Trigonal NaOsF6 from first principles

NaOsF6 was modelled from KOsF6 (R-3) by replacing K by Na.

Method
The geometry is from HSE06 (our DFT code, 420 eV cutoff) under symmetry constraints. Single-point runs followed with G0W0@HSE06 (VASP). Values from r2SCAN (our DFT code) follow a separate relaxation.

Computing times, on virtual CPUs of a shared AMD EPYC server
Method | k-points | One run
HSE06 (our DFT code) | 5×5×5 | 53 s on 2 CPUs
r2SCAN (our DFT code) | 5×5×5 | 43 s on 1 CPU
r2SCAN (our DFT code, second run) | 5×5×5 | 21 s on 1 CPU
r2SCAN+SOC (VASP) | 5×5×5 | not given
MS0 (VASP) | 5×5×5 | not given
r2SCANh (our DFT code) | 3×3×3 | 43 s on 1 CPU
G0W0@HSE06 (VASP) | 2×2×2 | not given
evGW0@r2SCAN (VASP) | 2×2×2 | not given
One run is the wall time to compute the 8-atom cell from scratch, at fixed geometry with those k-points, plus any analysis of its bands, orbitals and charges, which differs between methods. Semilocal runs correct the energies, forces and stresses of r2SCANh (our DFT code) for a coarse k-mesh, and a single run's time leaves them out.

A machine-learned potential finds that this structure, once disturbed, distorts and gains at least 55 meV per atom. The G0W0@HSE06 gap is rough, as its basis and k-mesh aren't fully converged. Spin-orbit coupling is left out of the properties listed below, though the crystal holds Os. Bulk NaOsF6 was computed with parallel spins. At its relaxed geometry under PBEsol, the lower of two antiparallel starts ends within 15 meV per magnetic atom, so the true order is left open.

Properties
Property | Method and value
Band gap (eV) | HSE06 gives 3.57, G0W0@HSE06 gives 6.36, r2SCAN gives 2.00
Formation energy (eV/atom) | HSE06 gives −2.192, r2SCAN gives −2.303
Spin moment per atom (μB) | HSE06 gives 0.38, r2SCAN gives 0.38
Volume per atom (Å³) | HSE06 gives 14.19, r2SCAN gives 13.09
Highest TO phonon at Γ (cm⁻¹) | HSE06 gives 700, r2SCAN gives 683

The self-consistent evGW0@r2SCAN in the program VASP gives a band gap of 6.34 eV.

Stability
At 0 K, HSE06 finds it unstable, with imaginary vibration at the zone centre (down to 81i cm⁻¹).

Structure
The crystal is trigonal (R-3). Its primitive cell in fractional coordinates:
a, b, c = 4.89, 4.89, 4.89 Å; α, β, γ = 97.58°, 97.58°, 97.58°
F 0.742 0.801 0.4209
F 0.258 0.199 0.5791
F 0.4209 0.742 0.801
F 0.5791 0.258 0.199
F 0.801 0.4209 0.742
F 0.199 0.5791 0.258
Na 0 0 0
Os 0.5 0.5 0.5

Os has 6 F at 1.88 Å.